Sn2HfRuO6 (Fm-3m)

This crystal was modelled from Pb2HfTiO6 (Fm-3m; itself made from PbTiO3 by substitution) by replacing Pb by Sn, then replacing Ti by Ru.

Method
PBEsol: plane-wave DFT (VASP), gave the structure
MACE-MPA-0: machine-learned potential, relaxed for itself

Computing times, on virtual CPUs of a shared server
Method | k-points | One run
PBEsol (VASP) | 6×6×6 | 5.2 min on 2 CPUs
r2SCAN (VASP) | 6×6×6 | 9.4 min on 2 CPUs
MACE-MPA-0 | n/a | under 1 s on 1 CPU
One run is the wall time to compute the 10-atom cell from scratch, at fixed geometry with those k-points, plus any analysis of its bands, orbitals and charges, which differs between methods.

A machine-learned potential finds that this structure, once disturbed, distorts and gains at least 53 meV per atom. The last PBEsol run on this cell left a force of 0.12 eV/Å and a stress of 0.9 GPa, so it isn't at rest in the electronic state that this run found. The density of states is a broadened average over interpolated bands, and can be 20% or more from the value at the Fermi level itself. PBEsol often misses the gap of magnetic compounds like this one. Bulk Sn2HfRuO6 was computed with parallel spins. At its relaxed geometry under PBEsol, one antiparallel start ends about 35 meV per magnetic atom higher, and no other order was tried. A review of the runs doubts the density of states and formation energy from PBEsol (VASP), as the run may have ended in a false, metastable or unconverged electronic or spin state.

Properties
Formation energy (eV/atom): PBEsol gives −1.751, MACE-MPA-0 gives −1.829
Volume per atom (Å³): PBEsol gives 12.75, MACE-MPA-0 gives 13.42
Density of states at E_F (states/eV per atom): PBEsol gives 0.57

It has no band gap in PBEsol, and the states at the Fermi level are mainly Ru d and O p. r2SCAN in the program VASP disagrees on the density of states at E_F, giving 0.27 states/eV per atom. Local-orbital PBE in the program CP2K disagrees on the density of states at E_F, giving 0.28 states/eV per atom.

Stability
At 0 K, MACE-MPA-0 finds it unstable, with imaginary vibration at the zone centre (down to 157i cm⁻¹).

Structure
The crystal is cubic (Fm-3m). Its primitive cell in JSON:
{"lattice_angstrom": [[-2.8251, -2.8251, 3.9952], [-2.8251, 2.8251, 3.9952], [-5.6501, 0.0, 0.0]], "species": ["O", "O", "O", "O", "O", "O", "Ru", "Hf", "Sn", "Sn"], "fractional": [[0.2443, 0.7557, 0.2443], [0.2443, 0.2443, 0.7557], [0.7557, 0.2443, 0.2443], [0.7557, 0.2443, 0.7557], [0.7557, 0.7557, 0.2443], [0.2443, 0.7557, 0.7557], [0.0, 0.0, 0.0], [0.5, 0.5, 0.5], [0.25, 0.25, 0.25], [0.75, 0.75, 0.75]]}